Tetragonal YZnGa5 from first principles

The starting structure is a calculated one from the Alexandria database (agm002193471).

The geometry is from r2SCAN (our DFT code, 500 eV cutoff) under symmetry constraints. Values from the hybrid HSE06 (our DFT code), PBEsol (our DFT code) and the machine-learned potential SevenNet-0 follow a separate relaxation.

Computing times, on virtual CPUs of a shared Intel Xeon server
Method | k-points | One run
r2SCAN (our DFT code) | 9×9×6 | 54 s on 1 CPU
PBEsol (our DFT code) | 9×9×6 | 36 s on 1 CPU
r2SCAN+SOC (our DFT code) | 9×9×6 | 57 s on 2 CPUs
HSE06 (our DFT code) | 7×7×5 | 52 s on 4 CPUs
HISS (our DFT code) | 7×7×5 | 58 s on 4 CPUs
SevenNet-0 | n/a | under 1 s on 1 CPU
One run is the wall time to compute the 7-atom cell from scratch, at fixed geometry with those k-points, plus any analysis of its bands, orbitals and charges, which differs between methods.

HSE06 tends to make a metal's bands too wide and its moments too large, so a GGA is often nearer to measurement. The density of states is a broadened average over interpolated bands, and can be 20% or more from the value at the Fermi level itself.

Property | Method and value
Formation energy (eV/atom) | r2SCAN gives −0.260, HSE06 gives −0.274, PBEsol gives −0.283, SevenNet-0 gives −0.312
Volume per atom (Å³) | r2SCAN gives 18.87, HSE06 gives 19.18, PBEsol gives 18.45, SevenNet-0 gives 19.34
Bulk modulus (GPa) | HSE06 gives 65, PBEsol gives 70, SevenNet-0 gives 54
Density of states at E_F (states/eV per atom) | r2SCAN gives 0.29, HSE06 gives 0.26, PBEsol gives 0.30
Shear modulus (GPa) | PBEsol gives 28, SevenNet-0 gives 9
Debye temperature from elasticity (K) | PBEsol gives 265, SevenNet-0 gives 155

It has no band gap in r2SCAN, and the states at the Fermi level are mainly Ga p and Ga s. It has none in HSE06 or HISS either.

At 0 K, PBEsol in the program GPAW finds no imaginary vibration at the zone centre, though SevenNet-0 finds it unstable, with imaginary vibration in a supercell of 56 atoms (down to 37i cm⁻¹).

{"space_group": "P4/mmm (No. 123)", "abc_angstrom": [4.43, 4.43, 6.731], "angles": [90, 90, 90], "sites": [["Zn", "1b", 0, 0, 0.5], ["Ga", "1c", 0.5, 0.5, 0], ["Ga", "4i", 0, 0.5, 0.2991], ["Y", "1a", 0, 0, 0]]}